Relaxed structures: Fe7PtNi6

The amount of Mn in Fe7PtNi6 was varied, by putting it in place of one Fe atom (site 1 of 4) in cells of 28 and 14 atoms. In each cell the atoms and the lattice relaxed.

Mn substituting for Fe (site 1 of 4) in Fe7PtNi6 (P4/mmm), 7.14% Mn, spin-polarized, relaxed in PBEsol:
28
Lattice="-2.529 2.529 0 -2.529 -2.529 0 2.529 0 24.6141" pbc="T T T"
Fe -2.529 0 0
Fe 0 0 0
Ni -1.265 -1.265 1.725
Ni -1.265 1.265 1.725
Fe -2.529 0 3.449
Fe 0 0 3.449
Ni -1.265 -1.265 5.171
Ni -1.265 1.265 5.171
Fe -2.529 0 6.897
Fe 0 0 6.896
Ni -1.265 -1.265 8.619
Ni -1.265 1.265 8.619
Fe -2.529 0 10.336
Fe 0 0 10.341
Pt -1.265 -1.265 12.305
Pt -1.265 1.265 12.305
Fe -2.529 0 14.28
Mn 0 0 14.256
Ni -1.265 -1.265 16.003
Ni -1.265 1.265 16.003
Fe -2.529 0 17.722
Fe 0 0 17.715
Ni -1.265 -1.265 19.443
Ni -1.265 1.265 19.443
Fe -2.529 0 21.166
Fe 0 0 21.166
Ni -1.265 -1.265 22.89
Ni -1.265 1.265 22.89

Mn substituting for Fe (site 1 of 4) in Fe7PtNi6 (P4/mmm), 14.3% Mn, spin-polarized, relaxed in PBEsol:
14
Lattice="2.5246 0 0 0 2.5246 0 0 0 24.5934" pbc="T T T"
Ni 1.262 1.262 1.722
Fe 0 0 3.447
Ni 1.262 1.262 5.169
Fe 0 0 6.897
Ni 1.262 1.262 8.625
Fe 0 0 10.342
Pt 1.262 1.262 12.337
Mn 0 0 14.244
Ni 1.262 1.262 15.955
Fe 0 0 17.694
Ni 1.262 1.262 19.418
Fe 0 0 21.142
Ni 1.262 1.262 22.867
Fe 0 0 24.591

Mn substituting for Fe (site 1 of 4) in Fe7PtNi6 (P4/mmm), 14.3% Mn, spin-polarized, relaxed in HSE06 (doubtful):
14
Lattice="2.7174 0 0 0 2.7174 0 0 0 23.5681" pbc="T T T"
Fe 0 0 0.002
Ni 1.359 1.359 1.649
Fe 0 0 3.283
Ni 1.359 1.359 4.913
Fe 0 0 6.563
Ni 1.359 1.359 8.145
Fe 0 0 9.862
Pt 1.359 1.359 11.751
Mn 0 0 13.709
Ni 1.359 1.359 15.443
Fe 0 0 17.011
Ni 1.359 1.359 18.651
Fe 0 0 20.289
Ni 1.359 1.359 21.923
